Relaxed structures: HfSe2

In a sheet of strained HfSe2, one Se atom in 24 was replaced by Sb or I. All runs used one cell of 36 atoms, in which the atoms relaxed at a fixed lattice.

A sheet of HfSe2, under -0.8% of biaxial strain in its plane, relaxed in PBEsol (GPAW):
36
Lattice="0 12.7407 0 -11.0338 -6.3703 0 0 0 16.1699" pbc="T T F"
Se -7.356 -4.247 6.496
Se -9.195 -1.062 6.496
Se -5.517 -1.062 6.496
Se -1.839 -1.062 6.496
Se -7.356 2.123 6.496
Se -3.678 2.123 6.496
Se 0 2.123 6.496
Se -9.195 5.309 6.496
Se -5.517 5.309 6.496
Se -1.839 5.309 6.496
Se -3.678 8.494 6.496
Se 0 8.494 6.496
Hf -9.195 -3.185 8.085
Hf -5.517 -3.185 8.085
Hf -7.356 0 8.085
Hf -3.678 0 8.085
Hf 0 0 8.085
Hf -9.195 3.185 8.085
Hf -5.517 3.185 8.085
Hf -1.839 3.185 8.085
Hf -7.356 6.37 8.085
Hf -3.678 6.37 8.085
Hf 0 6.37 8.085
Hf -1.839 9.556 8.085
Se -9.195 -5.309 9.674
Se -7.356 -2.123 9.674
Se -3.678 -2.123 9.674
Se -9.195 1.062 9.674
Se -5.517 1.062 9.674
Se -1.839 1.062 9.674
Se -7.356 4.247 9.674
Se -3.678 4.247 9.674
Se 0 4.247 9.674
Se -5.517 7.432 9.674
Se -1.839 7.432 9.674
Se 0 10.617 9.674

Sb substituting for Se in a sheet of HfSe2, under -0.8% of biaxial strain in its plane, 1 in 24, relaxed in PBEsol (GPAW):
36
Lattice="0 12.7407 0 -11.0338 -6.3703 0 0 0 16.1699" pbc="T T F"
Sb 0 2.123 6.169
Se -9.206 -1.066 6.501
Se -5.522 -1.065 6.501
Se -1.841 -1.05 6.501
Se -7.356 2.123 6.495
Se -3.669 2.116 6.501
Se -9.193 5.321 6.501
Se -5.512 5.306 6.501
Se -1.828 5.305 6.501
Se -7.365 8.486 6.501
Se -3.678 8.494 6.495
Se 0 8.5 6.501
Hf -9.203 -3.19 8.122
Hf -7.365 -0.004 8.089
Hf -3.682 -0.002 8.088
Hf 0 0.009 8.122
Hf -9.193 3.195 8.089
Hf -5.509 3.179 8.089
Hf -1.831 3.18 8.122
Hf -7.352 6.368 8.088
Hf -3.668 6.367 8.089
Hf 0 6.375 8.088
Hf -5.525 9.549 8.089
Hf -1.841 9.566 8.089
Se -7.353 -2.122 9.684
Se -3.683 -2.127 9.68
Se -9.194 1.068 9.68
Se -5.523 1.06 9.68
Se -1.855 1.053 9.699
Se -7.351 4.243 9.68
Se -3.681 4.248 9.684
Se 0 4.265 9.699
Se -9.179 7.423 9.699
Se -5.511 7.43 9.68
Se -1.84 7.438 9.68
Se 0 10.614 9.684

I substituting for Se in a sheet of HfSe2, under -0.8% of biaxial strain in its plane, 1 in 24, relaxed in PBEsol (GPAW):
36
Lattice="0 12.7407 0 -11.0338 -6.3703 0 0 0 16.1699" pbc="T T F"
I 0 2.123 6.194
Se -7.336 -4.233 6.504
Se -9.173 -1.052 6.504
Se -5.501 -1.053 6.495
Se -7.356 2.123 6.475
Se -3.698 2.137 6.504
Se -9.197 5.285 6.504
Se -5.532 5.318 6.495
Se -1.861 5.319 6.504
Se -3.678 8.494 6.475
Se 0 8.476 6.495
Se -1.837 11.655 6.504
Hf -9.078 -3.118 8.138
Hf -7.328 0.026 8.089
Hf -3.672 0.004 8.091
Hf -9.187 3.148 8.089
Hf -5.553 3.197 8.089
Hf -1.956 3.253 8.138
Hf -7.362 6.374 8.091
Hf -3.706 6.396 8.089
Hf 0 6.363 8.091
Hf -1.847 9.518 8.089
Hf -5.481 9.567 8.089
Hf 0 12.606 8.138
Se -9.228 -5.289 9.635
Se -1.806 1.081 9.635
Se 0 4.208 9.635
Se -7.319 -2.102 9.715
Se -9.193 1.051 9.689
Se -5.509 1.069 9.689
Se -7.366 4.25 9.689
Se -3.715 4.268 9.715
Se -5.525 7.439 9.689
Se -1.841 7.421 9.689
Se -3.667 10.621 9.689
Se 0 10.575 9.715
